Triclinic Mg2Ge2SbPAs2 from first principles

This crystal was built from MgSnPAs (Cc) by making a 2 + 2 superlattice of P and Sb (001) planes ({001} on the underlying tetragonal axes), then replacing Sn by Ge.

HSE06: hybrid DFT (VASP), gave the structure
r2SCAN: meta-GGA DFT (VASP), relaxed for itself

Computing times, on virtual CPUs of a shared Intel Xeon server
Method | k-points | One run
HSE06 (VASP) | 3×3×2 | 13 min on 16 CPUs
r2SCAN (VASP) | 4×4×2 | 3.5 min on 4 CPUs
mBJ (VASP) | 4×4×2 | 32 min on 1 CPU
r2SCAN-L (VASP) | 4×4×2 | 7.1 min on 2 CPUs
r2SCANh (VASP) | 2×2×1 | 3.2 min on 4 CPUs
One run is the wall time to compute the 16-atom cell from scratch, at fixed geometry with those k-points, plus any analysis of its bands, orbitals and charges, which differs between methods. Semilocal runs correct the energies, forces and stresses of HSE06 (VASP) for a coarse k-mesh, and a single run's time leaves them out.

Spin-orbit coupling is left out of the properties listed below, though the crystal holds Sb. The formation energy's elemental references include orthorhombic P. The HSE06 k-mesh is coarse, which can put its gap about 0.1 eV off.

Property | Method and value
Band gap (eV) | HSE06 gives 1.36, r2SCAN gives 1.04
Formation energy (eV/atom) | HSE06 gives −0.282, r2SCAN gives −0.291
Volume per atom (Å³) | HSE06 gives 25.40, r2SCAN gives 25.43

In HSE06 the gap is direct; the valence edge is mainly Sb p and As p. PBEsol in the program VASP disagrees on the band gap, giving 0.59 eV. Local-orbital optB88-vdW in the program SIESTA disagrees on the band gap, giving 0.62 eV.

At 0 K, the machine-learned potential SevenNet-0 finds no imaginary vibration in a supercell of 64 atoms.

The crystal is triclinic (P1). Its primitive cell in POSCAR format:
Mg2Ge2SbPAs2
1.0
0.0003 -6.0275 0.0183
-6.0187 -0.0002 0.0313
0.0141 -0.0139 -11.2006
Mg Sb P As Ge
4 2 2 4 4
Direct
0.8708 0.1209 0.0004
0.419 0.6462 0.5004
0.4011 0.1225 0.7734
0.8591 0.6477 0.2258
0.1072 0.8819 0.6321
0.1285 0.3882 0.3686
0.5996 0.3759 0.1158
0.6348 0.8292 0.8845
0.128 0.3955 0.8827
0.6361 0.9209 0.3647
0.6418 0.3748 0.6347
0.1677 0.8826 0.1168
0.8713 0.6146 0.7621
0.387 0.1382 0.2381
0.8672 0.1441 0.5
0.3848 0.6206 0.9998